Computed properties of Nb3SeS8 (C2/m)

Nb3SeS8 was built from SeS2 (C2) by replacing 75% of the Se by Nb in an ordered pattern.

Method
The geometry is from r2SCAN+D3(BJ) (our DFT code, 500 eV cutoff) under symmetry constraints. Values from the hybrid HSE06+D3(BJ) (our DFT code) and rVV10 (our DFT code) follow a separate relaxation.

Computing times, on virtual CPUs of a shared AMD EPYC server
Method | k-points | One run
r2SCAN+D3(BJ) (our DFT code) | 5×5×4 | 92 s on 1 CPU
rVV10 (our DFT code) | 5×5×4 | 62 s on 1 CPU
rSCAN (VASP) | 5×5×4 | not given
HSE06+D3(BJ) (our DFT code) | 5×5×4 | 98 s on 4 CPUs
PBEsol+DMFT (w2dynamics) | 6×6×6 | not given
One run is the wall time to compute the 12-atom cell from scratch, at fixed geometry with those k-points, plus any analysis of its bands, orbitals and charges, which differs between methods. DMFT's k-points and times are for primitive cells, which can have fewer atoms, and one run covers its bands and all the iterations of its loop.

The cell's proportions changed by 54% as it relaxed. The formation energy's elemental references include the S8 molecule. HSE06+D3(BJ) (our DFT code): In tests on layered crystals, this functional made a layer's own lattice about 1% too small, and put the layers about 3% too close. HSE06+D3(BJ) tends to make a metal's bands too wide and its moments too large, so a GGA is often nearer to measurement. The density of states is a broadened average over interpolated bands, and can be 20% or more from the value at the Fermi level itself.

Structure
The crystal is monoclinic (C2/m). Its primitive cell in POSCAR format:
Nb3SeS8
1.0
-0.0436 3.5134 5.7399
-0.0436 -3.5134 5.7399
5.934 0 0.0306
S Nb Se
8 3 1
Direct
0.0557 0.1936 0.6632
0.3191 0.9515 0.1694
0.5612 0.6881 0.6632
0.8038 0.4362 0.1631
0.3119 0.4388 0.3368
0.5638 0.1962 0.8369
0.8064 0.9443 0.3368
0.0485 0.6809 0.8306
0.9598 0.0402 0
0.1838 0.8162 0.5
0.4078 0.5922 0
0.6838 0.3162 0.5

Properties
Property | Method and value
Formation energy (eV/atom) | r2SCAN+D3(BJ) gives −0.837, HSE06+D3(BJ) gives −0.804, rVV10 gives −0.772
Volume per atom (Å³) | r2SCAN+D3(BJ) gives 19.95, HSE06+D3(BJ) gives 18.49, rVV10 gives 20.63
Density of states within 0.4 eV of E_F (states/eV per atom) | r2SCAN+D3(BJ) gives 0.52, HSE06+D3(BJ) gives 0.40, rVV10 gives 0.56

It has no band gap in r2SCAN+D3(BJ), and the states at the Fermi level are mainly Nb d and S p. It has none in HSE06+D3(BJ) either. Dynamical mean-field theory (PBEsol+DMFT in w2dynamics; U = 3 eV and J = 0.48 eV on Nb d; a static U of 3 eV on S p and 3 eV on Se p) describes the paramagnet at 600 K. Such results depend on U and J, and some true Mott insulators stay metals. The paramagnet is a Fermi liquid. It has a mass enhancement of 1.2 and no large unscreened d moment.

Stability
At 0 K, rVV10 finds it unstable, with imaginary vibration at the zone centre (down to 38i cm⁻¹).